Crystal record: Sc4Au2TlCd (P4/mmm)

Sc4Au2TlCd was built from Sc2AuIn (P4/mmm) by replacing In by Tl, then making a 1 + 1 superlattice of Tl and Cd (001) planes (on the ordered crystal's own axes).

Structure relaxed by r2SCAN in our DFT code. Relaxed separately: the hybrid HSE06 (our DFT code), PBEsol (our DFT code) and the machine-learned potential SevenNet-l3i5.

Computing times, on virtual CPUs of a shared AMD EPYC server
Method | k-points | One run
r2SCAN (our DFT code) | 12×12×3 | 73 s on 1 CPU
r2SCAN (VASP) | 12×12×3 | not given
PBEsol (our DFT code) | 12×12×3 | 49 s on 1 CPU
TM (VASP) | 12×12×3 | not given
r2SCAN+SOC (our DFT code) | 12×12×3 | 94 s on 2 CPUs
HSE06 (our DFT code) | 11×11×3 | 49 s on 8 CPUs
SevenNet-l3i5 | n/a | under 1 s on 1 CPU
One run is the wall time to compute the 8-atom cell from scratch, at fixed geometry with those k-points, plus any analysis of its bands, orbitals and charges, which differs between methods.

HSE06 tends to make a metal's bands too wide and its moments too large, so a GGA is often nearer to measurement. The density of states is a broadened average over interpolated bands, and can be 20% or more from the value at the Fermi level itself. The k-mesh alone can make changes of about 3% in the density of states, so its trend here is hardly resolved.

The crystal is tetragonal (P4/mmm). Its primitive cell in fractional coordinates:
a, b, c = 3.432, 3.432, 14.22 Å; α, β, γ = 90°, 90°, 90°
Sc 0 0 0.1192
Sc 0 0 0.6113
Sc 0 0 0.3808
Sc 0 0 0.8887
Cd 0.5 0.5 0.25
Tl 0.5 0.5 0.75
Au 0.5 0.5 0.0084
Au 0.5 0.5 0.4916

At 0 K, PBEsol finds no imaginary vibration at the zone centre, though SevenNet-l3i5 finds a vibration that is very soft or unstable.

Method | Formation energy (eV/atom) | Volume per atom (Å³) | Bulk modulus (GPa) | Density of states within 0.4 eV of E_F (states/eV per atom)
r2SCAN | −0.614 | 20.94 | n/a | 0.80
HSE06 | −0.606 | 21.05 | n/a | 0.52
PBEsol | −0.587 | 20.35 | 89 | 0.92
SevenNet-l3i5 | −0.555 | 21.69 | 69 | n/a

It has no band gap in r2SCAN, and the states at the Fermi level are mainly Sc d. It has none in HSE06 either.